Relaxed structures: KOs2O6

In KOs2O6, every K atom was replaced by Na or Rb. Each began in the structure of KOs2O6, and the atoms and the lattice relaxed within its symmetry.

KOs2O6 (Fd-3m), relaxed in PBEsol (GPAW):
{"group": "Fd-3m", "origin": 2, "cell": {"a": 10.068}, "sites": [["K", "8b", 0.125, 0.125, 0.625], ["O", "48f", 0.0652, 0.375, 0.375], ["Os", "16c", 0, 0, 0]]}

NaOs2O6 (Fd-3m), unstable to distortion according to a learned potential, relaxed in PBEsol (GPAW):
{"group": "Fd-3m", "origin": 2, "cell": {"a": 10.046}, "sites": [["Na", "8b", 0.125, 0.125, 0.625], ["O", "48f", 0.0659, 0.375, 0.375], ["Os", "16c", 0, 0, 0]]}

RbOs2O6 (Fd-3m), relaxed in PBEsol (GPAW):
{"group": "Fd-3m", "origin": 2, "cell": {"a": 10.085}, "sites": [["O", "48f", 0.0646, 0.375, 0.375], ["Os", "16c", 0, 0, 0], ["Rb", "8b", 0.125, 0.125, 0.625]]}

RbOs2O6 (Fd-3m), held on the lattice of KOs2O6, relaxed in PBEsol (GPAW):
{"group": "Fd-3m", "origin": 2, "cell": {"a": 10.068}, "sites": [["O", "48f", 0.0649, 0.375, 0.375], ["Os", "16c", 0, 0, 0], ["Rb", "8b", 0.125, 0.125, 0.625]]}
